Computed properties of Th4SiGe3Se4 (C2/m)

This crystal was derived from ThSiSe (I4/mmm) by replacing 75% of the Si by Ge in an ordered pattern.

Method
The geometry is from r2SCAN (500 eV cutoff) under symmetry constraints. Values from the hybrid HISS and PBEsol follow a separate relaxation.

Computing times, on virtual CPUs of a shared AMD EPYC server
Method | k-points | One run
r2SCAN | 6×6×6 | 1.7 min on 2 CPUs
PBEsol | 6×6×6 | 2 min on 1 CPU
HISS | 6×6×6 | 82 s on 12 CPUs
One run is the wall time to compute the 12-atom cell from scratch, at fixed geometry with those k-points, plus any analysis of its bands, orbitals and charges, which differs between methods.

HISS tends to make a metal's bands too wide and its moments too large, so a GGA is often nearer to measurement. HISS is a doubly range-separated hybrid on PBE, with exact exchange only at middle range. The density of states is a broadened average over interpolated bands, and can be 20% or more from the value at the Fermi level itself.

Properties
Property | r2SCAN | HISS | PBEsol
Formation energy (eV/atom) | −1.428 | n/a | −1.299
Volume per atom (Å³) | 24.10 | 23.79 | 23.20
Bulk modulus (GPa) | n/a | n/a | 100
Density of states within 0.4 eV of E_F (states/eV per atom) | 0.19 | 0.12 | 0.24
Shear modulus (GPa) | n/a | n/a | 56
Debye temperature from elasticity (K) | n/a | n/a | 291

It has no band gap in r2SCAN, and the states at the Fermi level are mainly Ge p, Th f and Th d. It has none in HISS either.

Stability
At 0 K, r2SCAN finds it unstable, with imaginary vibration at the zone centre (down to 116i cm⁻¹).

Structure
The crystal is monoclinic (C2/m). Its primitive cell in POSCAR format:
Th4SiGe3Se4
1.0
0.0094 0 -5.7244
-5.7243 0 0.0094
2.8621 8.8273 -0.0047
Ge Si Se Th
3 1 4 4
Direct
0.75 0.25 0
0.25 0.75 0
0.75 0.75 0
0.25 0.25 0
0.9995 0.3123 0.6232
0.5005 0.8109 0.6232
0.5005 0.1877 0.3768
0.9995 0.6891 0.3768
0.0014 0.1333 0.2636
0.4986 0.6304 0.2636
0.4986 0.3667 0.7364
0.0014 0.8696 0.7364